Relaxed structures: AuAg3

The outermost plane of Ag on both faces of a (111) film of AuAg3 was replaced by Zn, Cd or In. The film has 16 atoms in its cell. They relaxed, at the in-plane lattice that an earlier step gave it.

A (111) film of AuAg3, about 10 Å thick, relaxed in PBE (VASP):
16
Lattice="5.8624 0 0 -2.9312 5.077 0 0 0 20.178" pbc="T T F"
Ag 0 1.686 6.515
Ag -1.471 4.234 6.515
Ag 1.471 4.234 6.515
Au 2.931 1.692 6.551
Ag 1.462 0.844 8.909
Ag 4.4 0.844 8.909
Au 0 3.385 8.907
Ag 2.931 3.388 8.909
Au 0 0 11.271
Ag -1.462 2.54 11.269
Ag 1.462 2.54 11.269
Ag 0 5.073 11.269
Au 2.931 1.692 13.627
Ag 0 1.698 13.662
Ag -1.46 4.228 13.662
Ag 1.46 4.228 13.662

A (111) film of AuAg3, about 10 Å thick, with Zn for the outermost Ag, relaxed in PBE (VASP):
16
Lattice="5.8624 0 0 -2.9312 5.077 0 0 0 20.1491" pbc="T T F"
Au 2.931 1.692 6.421
Zn 0 1.657 6.561
Zn -1.496 4.248 6.561
Zn 1.496 4.248 6.561
Au 0 3.385 8.728
Ag 1.456 0.841 8.9
Ag 4.406 0.841 8.9
Ag 2.931 3.395 8.9
Ag -1.456 2.544 11.249
Ag 1.456 2.544 11.249
Ag 0 5.066 11.249
Au 0 0 11.421
Zn 0 1.728 13.588
Zn -1.435 4.213 13.588
Zn 1.435 4.213 13.588
Au 2.931 1.692 13.728

A (111) film of AuAg3, about 10 Å thick, with Cd for the outermost Ag, relaxed in PBE (VASP):
16
Lattice="5.8624 0 0 -2.9312 5.077 0 0 0 20.1491" pbc="T T F"
Cd 0 1.694 6.233
Cd -1.464 4.23 6.233
Cd 1.464 4.23 6.233
Au 2.931 1.692 6.374
Au 0 3.385 8.847
Ag 1.463 0.845 8.864
Ag 4.399 0.845 8.864
Ag 2.931 3.387 8.864
Au 0 0 11.302
Ag -1.463 2.54 11.285
Ag 1.463 2.54 11.285
Ag 0 5.074 11.285
Au 2.931 1.692 13.775
Cd 0 1.691 13.916
Cd -1.467 4.232 13.916
Cd 1.467 4.232 13.916

A (111) film of AuAg3, about 10 Å thick, with In for the outermost Ag, relaxed in PBE (VASP):
16
Lattice="5.8624 0 0 -2.9312 5.077 0 0 0 20.1491" pbc="T T F"
In 0 1.696 6.285
Au 2.931 1.692 6.335
In -1.463 4.229 6.285
In 1.463 4.229 6.285
Ag 1.465 0.846 8.879
Ag 4.397 0.846 8.879
Au 0 3.385 8.856
Ag 2.931 3.385 8.879
Au 0 0 11.293
Ag 2.931 0 11.27
Ag -1.465 2.539 11.27
Ag 1.465 2.539 11.27
Au 2.931 1.692 13.814
In 0 1.689 13.864
In -1.469 4.233 13.864
In 1.469 4.233 13.864
